Relaxed structures: HfPdSn

In HfPdSn, every Pd atom was replaced by Ni or Pt. Each began in the structure of HfPdSn, and the atoms and the lattice relaxed within its symmetry.

HfPdSn (F-43m), relaxed in LDA (Quantum ESPRESSO):
{"group": "F-43m", "cell": {"a": 6.239}, "sites": [["Hf", "4a", 0, 0, 0], ["Pd", "4d", 0.25, 0.25, 0.75], ["Sn", "4b", 0, 0, 0.5]]}

HfPdSn (F-43m), relaxed in PBE (VASP):
{"group": "F-43m", "cell": {"a": 6.357}, "sites": [["Hf", "4a", 0, 0, 0], ["Pd", "4d", 0.25, 0.25, 0.75], ["Sn", "4b", 0, 0, 0.5]]}

HfNiSn (F-43m), relaxed in LDA (Quantum ESPRESSO):
{"group": "F-43m", "cell": {"a": 5.994}, "sites": [["Hf", "4a", 0, 0, 0], ["Ni", "4d", 0.25, 0.25, 0.75], ["Sn", "4b", 0, 0, 0.5]]}

HfPtSn (F-43m), relaxed in LDA (Quantum ESPRESSO):
{"group": "F-43m", "cell": {"a": 6.269}, "sites": [["Hf", "4a", 0, 0, 0], ["Pt", "4d", 0.25, 0.25, 0.75], ["Sn", "4b", 0, 0, 0.5]]}

HfNiSn (F-43m), held on the lattice of HfPdSn, spin-polarized, relaxed in LDA (Quantum ESPRESSO):
{"group": "F-43m", "cell": {"a": 6.239}, "sites": [["Hf", "4a", 0, 0, 0], ["Ni", "4d", 0.25, 0.25, 0.75], ["Sn", "4b", 0, 0, 0.5]]}

HfNiSn (F-43m), held on the lattice of HfPdSn, spin-polarized, relaxed in PBE (VASP):
{"group": "F-43m", "cell": {"a": 6.357}, "sites": [["Hf", "4a", 0, 0, 0], ["Ni", "4d", 0.25, 0.25, 0.75], ["Sn", "4b", 0, 0, 0.5]]}

HfNiSn (F-43m), held on the lattice of HfPdSn, spin-polarized, relaxed in r2SCAN (VASP):
{"group": "F-43m", "cell": {"a": 6.318}, "sites": [["Hf", "4a", 0, 0, 0], ["Ni", "4d", 0.25, 0.25, 0.75], ["Sn", "4b", 0, 0, 0.5]]}
